Relaxed structures: AuIn2

In AuIn2, one Au atom in 8 was replaced by Li, Mn or Hg. All runs used one cell of 24 atoms, in which the atoms and the lattice relaxed.

Li substituting for Au in AuIn2 (Fm-3m), 1 in 8, relaxed in r2SCAN (our DFT code):
{"group": "Fm-3m", "cell": {"a": 13.117}, "sites": [["Au", "4b", 0, 0, 0.5], ["Au", "24d", 0, 0.25, 0.25], ["In", "32f", 0.1229, 0.1229, 0.1229], ["In", "32f", 0.1251, 0.1251, 0.3749], ["Li", "4a", 0, 0, 0]]}

Li substituting for Au in AuIn2 (Fm-3m), 1 in 8, relaxed in PBEsol (Quantum ESPRESSO):
{"group": "Fm-3m", "cell": {"a": 13.029}, "sites": [["Au", "4b", 0, 0, 0.5], ["Au", "24d", 0, 0.25, 0.25], ["In", "32f", 0.1229, 0.1229, 0.1229], ["In", "32f", 0.1251, 0.1251, 0.3749], ["Li", "4a", 0, 0, 0]]}

Li substituting for Au in AuIn2 (Fm-3m), 1 in 8, relaxed in LDA (our DFT code):
{"group": "Fm-3m", "cell": {"a": 12.892}, "sites": [["Au", "4b", 0, 0, 0.5], ["Au", "24d", 0, 0.25, 0.25], ["In", "32f", 0.1224, 0.1224, 0.1224], ["In", "32f", 0.1251, 0.1251, 0.3749], ["Li", "4a", 0, 0, 0]]}

Mn substituting for Au in AuIn2 (Fm-3m), 1 in 8, relaxed in r2SCAN (our DFT code) (doubtful: a missing or small moment may come from starting with too little spin, or none):
{"group": "Fm-3m", "cell": {"a": 13.057}, "sites": [["Au", "4b", 0, 0, 0.5], ["Au", "24d", 0, 0.25, 0.25], ["In", "32f", 0.1186, 0.1186, 0.1186], ["In", "32f", 0.1261, 0.1261, 0.3739], ["Mn", "4a", 0, 0, 0]]}

Mn substituting for Au in AuIn2 (Fm-3m), 1 in 8, relaxed in PBEsol (Quantum ESPRESSO) (doubtful: a missing or small moment may come from starting with too little spin, or none):
{"group": "Fm-3m", "cell": {"a": 12.967}, "sites": [["Au", "4b", 0, 0, 0.5], ["Au", "24d", 0, 0.25, 0.25], ["In", "32f", 0.1188, 0.1188, 0.1188], ["In", "32f", 0.1261, 0.1261, 0.3739], ["Mn", "4a", 0, 0, 0]]}

Mn substituting for Au in AuIn2 (Fm-3m), 1 in 8, relaxed in LDA (our DFT code) (doubtful: a missing or small moment may come from starting with too little spin, or none):
{"group": "Fm-3m", "cell": {"a": 12.84}, "sites": [["Au", "4b", 0, 0, 0.5], ["Au", "24d", 0, 0.25, 0.25], ["In", "32f", 0.1187, 0.1187, 0.1187], ["In", "32f", 0.126, 0.126, 0.374], ["Mn", "4a", 0, 0, 0]]}

Hg substituting for Au in AuIn2 (Fm-3m), 1 in 8, relaxed in r2SCAN (our DFT code):
{"group": "Fm-3m", "cell": {"a": 13.21}, "sites": [["Au", "4b", 0, 0, 0.5], ["Au", "24d", 0, 0.25, 0.25], ["Hg", "4a", 0, 0, 0], ["In", "32f", 0.1243, 0.1243, 0.3757], ["In", "32f", 0.1285, 0.1285, 0.1285]]}

Hg substituting for Au in AuIn2 (Fm-3m), 1 in 8, relaxed in PBEsol (Quantum ESPRESSO):
{"group": "Fm-3m", "cell": {"a": 13.12}, "sites": [["Au", "4b", 0, 0, 0.5], ["Au", "24d", 0, 0.25, 0.25], ["Hg", "4a", 0, 0, 0], ["In", "32f", 0.1243, 0.1243, 0.3757], ["In", "32f", 0.1285, 0.1285, 0.1285]]}

Hg substituting for Au in AuIn2 (Fm-3m), 1 in 8, relaxed in LDA (our DFT code):
{"group": "Fm-3m", "cell": {"a": 12.991}, "sites": [["Au", "4b", 0, 0, 0.5], ["Au", "24d", 0, 0.25, 0.25], ["Hg", "4a", 0, 0, 0], ["In", "32f", 0.1243, 0.1243, 0.3757], ["In", "32f", 0.1283, 0.1283, 0.1283]]}
